Crystal record: Sr2Au3Si (R-3m)

Sr2Au3Si was derived from Sr2Pd3Ge (R-3m) by replacing Pd by Au, then replacing Ge by Si.

How was it computed?
We optimised the atoms and lattice with plane-wave r2SCAN in our DFT code, keeping the symmetry. For comparison we relaxed it with the hybrid HSE06 (our DFT code), PBEsol (our DFT code) and the machine-learned potential PET-OMat-S.

Computing times, on virtual CPUs of a shared AMD EPYC server
Method | k-points | One run
r2SCAN (our DFT code) | 8×8×8 | 51 s on 1 CPU
PBEsol (our DFT code) | 8×8×8 | 33 s on 1 CPU
r2SCAN+rVV10 (our DFT code) | 8×8×8 | 31 s on 1 CPU
r2SCAN-L (VASP) | 8×8×8 | not given
HSE06 (our DFT code) | 7×7×7 | 45 s on 6 CPUs
HISS (our DFT code) | 7×7×7 | 39 s on 6 CPUs
PET-OMat-S | n/a | under 1 s on 1 CPU
One run is the wall time to compute the 6-atom cell from scratch, at fixed geometry with those k-points, plus any analysis of its bands, orbitals and charges, which differs between methods.

A machine-learned potential finds that this structure, once disturbed, distorts and gains at least 6 meV per atom. HSE06 tends to make a metal's bands too wide and its moments too large, so a GGA is often nearer to measurement. The density of states is a broadened average over interpolated bands, and can be 20% or more from the value at the Fermi level itself.

Where are the atoms?
The crystal is trigonal (R-3m). Its primitive cell in POSCAR format:
Sr2Au3Si
1.0
-2.9438 -1.6996 4.3966
2.9438 -1.6996 4.3966
0 3.3992 4.3966
Si Sr Au
1 2 3
Direct
0 0 0
0.3731 0.3731 0.3731
0.6269 0.6269 0.6269
0 0 0.5
0.5 0 0
0 0.5 0

What does the calculation predict?
Property | r2SCAN | HSE06 | PBEsol | PET-OMat-S
Formation energy (eV/atom) | −0.552 | −0.469 | −0.554 | −0.537
Volume per atom (Å³) | 22.00 | 22.22 | 21.30 | 22.82
Bulk modulus (GPa) | n/a | 69 | 80 | 58
Density of states at E_F (states/eV per atom) | 0.36 | 0.35 | 0.37 | n/a
Shear modulus (GPa) | n/a | n/a | 31 | 16
Debye temperature from elasticity (K) | n/a | n/a | 210 | 155

It has no band gap in r2SCAN, and the states at the Fermi level are mainly Sr s, Sr d and Si p. It has none in HSE06 or HISS either.

What is known of its stability?
At 0 K, r2SCAN finds no imaginary vibration at the zone centre, though PET-OMat-S finds it unstable, with imaginary vibration at the zone centre (down to 27i cm⁻¹).